Tetragonal LiAlS2 from first principles

LiAlS2 was modelled from LiInS2 (P-4m2) by replacing In by Al.

We optimised the atoms and lattice with plane-wave r2SCAN in VASP, keeping the symmetry. We then ran the hybrid HSE06 (VASP) on the result.

Computing times, on virtual CPUs of a shared Intel Xeon server
Method | k-points | One run
r2SCAN (VASP) | 7×7×5 | not given
r2SCAN+D3(BJ) (GPAW) | 7×7×5 | 54 s on 2 CPUs
TM (VASP) | 7×7×5 | not given
B3LYP (VASP) | 4×4×3 | not given
HSE06 (VASP) | 4×4×3 | not given
One run is the wall time to compute the 4-atom cell from scratch, at fixed geometry with those k-points, plus any analysis of its bands, orbitals and charges, which differs between methods.

The formation energy's elemental references include the S8 molecule. A mobility here is the drift mobility that phonons alone allow, with no impurities, defects or alloy disorder; a Hall mobility can be 0.6 to 2 times that. It is from the Boltzmann equation at the r2SCAN geometry, with bands fitted to a separate HSE06 run and spin–orbit coupling added. The phonons and couplings are PBEsol's, as the program for them takes no meta-GGA. The phonons are adjusted to match the speeds of sound and zone-centre vibrations of r2SCAN (VASP), and PBEsol's permittivity is lowered by a rule tuned to measured ones. In tests with r2SCAN the mobility was 0.7 to 1.2 times the highest measured one for the purest crystals (Si, Ge, GaAs and InP). Across 33 crystals this ratio was typically 1.3, as it was with PBEsol, and between 0.8 and 5 in four cases out of five. A change of under about 10% can be numerical. For electrons, two kinds of valley lie so close in energy that HSE06's usual error could change the mobility greatly.

data_LiAlS2
_symmetry_space_group_name_H-M 'P-4m2'
_symmetry_Int_Tables_number 115
_cell_length_a 3.689
_cell_length_b 3.689
_cell_length_c 5.715
_cell_angle_alpha 90
_cell_angle_beta 90
_cell_angle_gamma 90
loop_
_atom_site_label
_atom_site_fract_x
_atom_site_fract_y
_atom_site_fract_z
Li1 0 0 0
S1 0 0.5 0.2686
Al1 0.5 0.5 0.5

Method | Band gap (eV) | Formation energy (eV/atom) | Volume per atom (Å³) | Electron mobility at 300 K (mean over directions), in cm²/(V s)
r2SCAN | 3.73 | −1.472 | 19.44 | 87
HSE06 | 4.34 | n/a | n/a | n/a

In r2SCAN the gap is indirect; the valence edge is mainly S p; the conduction edge is mainly Al p and S s.

At 0 K, r2SCAN finds no imaginary vibration at the zone centre.